Computed properties of Hf4VCrN4 (Cm)

This crystal was modelled from Hf2TiN2 (C2/m) by replacing 50% of the Ti by V in an ordered pattern, then replacing Ti by Cr.

Structure relaxed by r2SCAN in our DFT code. Relaxed separately: the hybrid HSE06 (our DFT code) and the machine-learned potential MACE-MPA-0.

Computing times, on virtual CPUs of a shared AMD EPYC server
Method | k-points | One run
r2SCAN (our DFT code) | 8×8×6 | 3.2 min on 1 CPU
r2SCAN (VASP) | 8×8×6 | not given
v2-sregTM (VASP) | 8×8×6 | not given
r2SCAN (our DFT code, second run) | 8×8×6 | 98 s on 1 CPU
HSE06 (our DFT code) | 8×8×6 | 2 min on 8 CPUs
MACE-MPA-0 | n/a | under 1 s on 1 CPU
PBEsol+DMFT (w2dynamics) | 8×8×6 | not given
One run is the wall time to compute the 10-atom cell from scratch, at fixed geometry with those k-points, plus any analysis of its bands, orbitals and charges, which differs between methods. DMFT's k-points and times are for primitive cells, which can have fewer atoms, and one run covers its bands and all the iterations of its loop.

The properties listed below are for a state with no moment on Cr. HSE06 tends to make a metal's bands too wide and its moments too large, so a GGA is often nearer to measurement. The density of states is a broadened average over interpolated bands, and can be 20% or more from the value at the Fermi level itself.

data_Hf4VCrN4
_symmetry_space_group_name_H-M 'Cm'
_symmetry_Int_Tables_number 8
_cell_length_a 9.862
_cell_length_b 4.535
_cell_length_c 6.113
_cell_angle_alpha 90
_cell_angle_beta 115.93
_cell_angle_gamma 90
loop_
_atom_site_label
_atom_site_fract_x
_atom_site_fract_y
_atom_site_fract_z
N1 0.1707 0 0.0842
N2 0.8301 0 0.917
N3 0.4924 0 0.7528
N4 0.5073 0 0.2464
V1 0.3668 0 0.4016
Cr1 0.635 0 0.5994
Hf1 0.0297 0 0.2816
Hf2 0.9698 0 0.72
Hf3 0.3166 0 0.8831
Hf4 0.6816 0 0.1138

Method | Formation energy (eV/atom) | Volume per atom (Å³) | Bulk modulus (GPa) | Density of states at E_F (states/eV per atom)
r2SCAN | −1.422 | 12.29 | n/a | 0.39
HSE06 | −1.277 | 12.23 | n/a | 0.22
MACE-MPA-0 | −1.333 | 12.57 | 212 | n/a

It has no band gap in r2SCAN, and the states at the Fermi level are mainly Cr d, Hf d and V d. It has none in HSE06 either. Dynamical mean-field theory (PBEsol+DMFT in w2dynamics; U = 5.7 eV and J = 0.7 eV on Cr d; U = 5.8 eV and J = 0.64 eV on V d; a static U of 6 eV on N p) describes the paramagnet at 600 K. Such results depend on U and J, and some true Mott insulators stay metals. The paramagnet is a Fermi liquid. It has a mass enhancement of 1.3 and no large unscreened d moment.

At 0 K, MACE-MPA-0 finds no imaginary vibration in a supercell of 80 atoms.